Relaxed structures: Fe3Co4Pt3

In Fe3Co4Pt3, every Fe atom was replaced by Mn or Ni. Each began in the structure of Fe3Co4Pt3, and the atoms and the lattice relaxed within its symmetry.

Fe3Co4Pt3 (P3m1), spin-polarized, relaxed in PBEsol (our DFT code):
{"group": "P3m1", "cell": {"a": 2.631, "c": 20.781}, "sites": [["Co", "1b", "1/3", "2/3", 0.4453], ["Co", "1c", "2/3", "1/3", 0.149], ["Co", "1c", "2/3", "1/3", 0.3561], ["Co", "1c", "2/3", "1/3", 0.9419], ["Fe", "1b", "1/3", "2/3", 0.6549], ["Fe", "1b", "1/3", "2/3", 0.8508], ["Fe", "1c", "2/3", "1/3", 0.754], ["Pt", "1b", "1/3", "2/3", 0.046], ["Pt", "1b", "1/3", "2/3", 0.2521], ["Pt", "1c", "2/3", "1/3", 0.5499]]}

Fe3Co4Pt3 (P3m1), spin-polarized, relaxed in vdW-DF2 (VASP):
{"group": "P3m1", "cell": {"a": 2.75, "c": 21.479}, "sites": [["Co", "1b", "1/3", "2/3", 0.4452], ["Co", "1c", "2/3", "1/3", 0.1484], ["Co", "1c", "2/3", "1/3", 0.3573], ["Co", "1c", "2/3", "1/3", 0.9391], ["Fe", "1b", "1/3", "2/3", 0.6572], ["Fe", "1b", "1/3", "2/3", 0.8496], ["Fe", "1c", "2/3", "1/3", 0.7549], ["Pt", "1b", "1/3", "2/3", 0.0447], ["Pt", "1b", "1/3", "2/3", 0.2522], ["Pt", "1c", "2/3", "1/3", 0.5512]]}

Mn3Co4Pt3 (P3m1), spin-polarized, relaxed in vdW-DF2 (VASP) (doubtful):
{"group": "P3m1", "cell": {"a": 2.732, "c": 21.298}, "sites": [["Co", "1b", "1/3", "2/3", 0.4475], ["Co", "1c", "2/3", "1/3", 0.1469], ["Co", "1c", "2/3", "1/3", 0.3586], ["Co", "1c", "2/3", "1/3", 0.9347], ["Mn", "1b", "1/3", "2/3", 0.6637], ["Mn", "1b", "1/3", "2/3", 0.8446], ["Mn", "1c", "2/3", "1/3", 0.7548], ["Pt", "1b", "1/3", "2/3", 0.0418], ["Pt", "1b", "1/3", "2/3", 0.2521], ["Pt", "1c", "2/3", "1/3", 0.5553]]}

Ni3Co4Pt3 (P3m1), spin-polarized, relaxed in vdW-DF2 (VASP):
{"group": "P3m1", "cell": {"a": 2.735, "c": 21.313}, "sites": [["Co", "1b", "1/3", "2/3", 0.4482], ["Co", "1c", "2/3", "1/3", 0.1474], ["Co", "1c", "2/3", "1/3", 0.359], ["Co", "1c", "2/3", "1/3", 0.937], ["Ni", "1b", "1/3", "2/3", 0.661], ["Ni", "1b", "1/3", "2/3", 0.8461], ["Ni", "1c", "2/3", "1/3", 0.7525], ["Pt", "1b", "1/3", "2/3", 0.0426], ["Pt", "1b", "1/3", "2/3", 0.2526], ["Pt", "1c", "2/3", "1/3", 0.5535]]}
